Relaxed structures: Ti8Fe6IrPt

Biaxial strain was applied to Ti8Fe6IrPt in the (110) plane. Positive strain is tensile. Indices refer to the conventional cell of the ordered crystal (I4/mmm). On the tetragonal axes of the simpler crystal in which Ir and Pt aren't told apart, (110) is of the type {100}. The atoms and the rest of the lattice relaxed, so that the only stress is the imposed one.

Ti8Fe6IrPt (I4/mmm), -1% biaxial strain in the (110) plane, relaxed in r2SCAN:
{"group": "Fmmm", "cell": {"a": 5.814, "b": 5.922, "c": 24.471}, "sites": [["Fe", "8i", 0, 0, 0.1308], ["Fe", "8i", 0, 0, 0.2505], ["Fe", "8i", 0, 0, 0.371], ["Ir", "4b", 0, 0, 0.5], ["Pt", "4a", 0, 0, 0], ["Ti", "16j", 0.25, 0.25, 0.0707], ["Ti", "16j", 0.25, 0.25, 0.1904]]}

Ti8Fe6IrPt (I4/mmm), -1% biaxial strain in the (110) plane, relaxed in PBEsol:
{"group": "Fmmm", "cell": {"a": 5.746, "b": 5.853, "c": 24.529}, "sites": [["Fe", "8i", 0, 0, 0.1312], ["Fe", "8i", 0, 0, 0.2503], ["Fe", "8i", 0, 0, 0.3701], ["Ir", "4b", 0, 0, 0.5], ["Pt", "4a", 0, 0, 0], ["Ti", "16j", 0.25, 0.25, 0.0714], ["Ti", "16j", 0.25, 0.25, 0.1907]]}

Ti8Fe6IrPt (I4/mmm), -1% biaxial strain in the (110) plane, relaxed in HSE06:
{"group": "Fmmm", "cell": {"a": 5.832, "b": 5.935, "c": 24.177}, "sites": [["Fe", "8i", 0, 0, 0.1303], ["Fe", "8i", 0, 0, 0.2504], ["Fe", "8i", 0, 0, 0.3719], ["Ir", "4b", 0, 0, 0.5], ["Pt", "4a", 0, 0, 0], ["Ti", "16j", 0.25, 0.25, 0.0705], ["Ti", "16j", 0.25, 0.25, 0.1903]]}

Ti8Fe6IrPt (I4/mmm), -2% biaxial strain in the (110) plane, relaxed in r2SCAN:
{"group": "Fmmm", "cell": {"a": 5.755, "b": 5.987, "c": 24.224}, "sites": [["Fe", "8i", 0, 0, 0.1302], ["Fe", "8i", 0, 0, 0.2505], ["Fe", "8i", 0, 0, 0.3715], ["Ir", "4b", 0, 0, 0.5], ["Pt", "4a", 0, 0, 0], ["Ti", "16j", 0.25, 0.25, 0.0703], ["Ti", "16j", 0.25, 0.25, 0.1902]]}

Ti8Fe6IrPt (I4/mmm), -2% biaxial strain in the (110) plane, relaxed in PBEsol:
{"group": "Fmmm", "cell": {"a": 5.688, "b": 5.919, "c": 24.281}, "sites": [["Fe", "8i", 0, 0, 0.1308], ["Fe", "8i", 0, 0, 0.2504], ["Fe", "8i", 0, 0, 0.3707], ["Ir", "4b", 0, 0, 0.5], ["Pt", "4a", 0, 0, 0], ["Ti", "16j", 0.25, 0.25, 0.0711], ["Ti", "16j", 0.25, 0.25, 0.1905]]}

Ti8Fe6IrPt (I4/mmm), -2% biaxial strain in the (110) plane, relaxed in HSE06:
{"group": "Fmmm", "cell": {"a": 5.773, "b": 6.008, "c": 23.933}, "sites": [["Fe", "8i", 0, 0, 0.1294], ["Fe", "8i", 0, 0, 0.2503], ["Fe", "8i", 0, 0, 0.3722], ["Ir", "4b", 0, 0, 0.5], ["Pt", "4a", 0, 0, 0], ["Ti", "16j", 0.25, 0.25, 0.0698], ["Ti", "16j", 0.25, 0.25, 0.19]]}

Ti8Fe6IrPt (I4/mmm), -3% biaxial strain in the (110) plane, relaxed in r2SCAN:
{"group": "Fmmm", "cell": {"a": 5.696, "b": 6.07, "c": 23.977}, "sites": [["Fe", "8i", 0, 0, 0.1294], ["Fe", "8i", 0, 0, 0.2504], ["Fe", "8i", 0, 0, 0.3719], ["Ir", "4b", 0, 0, 0.5], ["Pt", "4a", 0, 0, 0], ["Ti", "16j", 0.25, 0.25, 0.0699], ["Ti", "16j", 0.25, 0.25, 0.19]]}

Ti8Fe6IrPt (I4/mmm), -3% biaxial strain in the (110) plane, relaxed in PBEsol:
{"group": "Fmmm", "cell": {"a": 5.63, "b": 6.002, "c": 24.034}, "sites": [["Fe", "8i", 0, 0, 0.1301], ["Fe", "8i", 0, 0, 0.2504], ["Fe", "8i", 0, 0, 0.3713], ["Ir", "4b", 0, 0, 0.5], ["Pt", "4a", 0, 0, 0], ["Ti", "16j", 0.25, 0.25, 0.0707], ["Ti", "16j", 0.25, 0.25, 0.1903]]}

Ti8Fe6IrPt (I4/mmm), -3% biaxial strain in the (110) plane, relaxed in HSE06:
{"group": "Fmmm", "cell": {"a": 5.714, "b": 6.092, "c": 23.688}, "sites": [["Fe", "8i", 0, 0, 0.1284], ["Fe", "8i", 0, 0, 0.2503], ["Fe", "8i", 0, 0, 0.3726], ["Ir", "4b", 0, 0, 0.5], ["Pt", "4a", 0, 0, 0], ["Ti", "16j", 0.25, 0.25, 0.069], ["Ti", "16j", 0.25, 0.25, 0.1897]]}

Ti8Fe6IrPt (I4/mmm), -3% biaxial strain in the (110) plane, other dimensions held, relaxed in r2SCAN:
{"group": "Fmmm", "cell": {"a": 5.696, "b": 5.872, "c": 23.977}, "sites": [["Fe", "8i", 0, 0, 0.1306], ["Fe", "8i", 0, 0, 0.2505], ["Fe", "8i", 0, 0, 0.3711], ["Ir", "4b", 0, 0, 0.5], ["Pt", "4a", 0, 0, 0], ["Ti", "16j", 0.25, 0.25, 0.0708], ["Ti", "16j", 0.25, 0.25, 0.1904]]}

Ti8Fe6IrPt (I4/mmm), -3% biaxial strain in the (110) plane, other dimensions held, relaxed in PBEsol:
{"group": "Fmmm", "cell": {"a": 5.63, "b": 5.804, "c": 24.034}, "sites": [["Fe", "8i", 0, 0, 0.1312], ["Fe", "8i", 0, 0, 0.2504], ["Fe", "8i", 0, 0, 0.3702], ["Ir", "4b", 0, 0, 0.5], ["Pt", "4a", 0, 0, 0], ["Ti", "16j", 0.25, 0.25, 0.0715], ["Ti", "16j", 0.25, 0.25, 0.1906]]}

Ti8Fe6IrPt (I4/mmm), -3% biaxial strain in the (110) plane, other dimensions held, relaxed in HSE06:
{"group": "Fmmm", "cell": {"a": 5.714, "b": 5.89, "c": 23.688}, "sites": [["Fe", "8i", 0, 0, 0.1299], ["Fe", "8i", 0, 0, 0.2504], ["Fe", "8i", 0, 0, 0.3718], ["Ir", "4b", 0, 0, 0.5], ["Pt", "4a", 0, 0, 0], ["Ti", "16j", 0.25, 0.25, 0.0704], ["Ti", "16j", 0.25, 0.25, 0.1902]]}
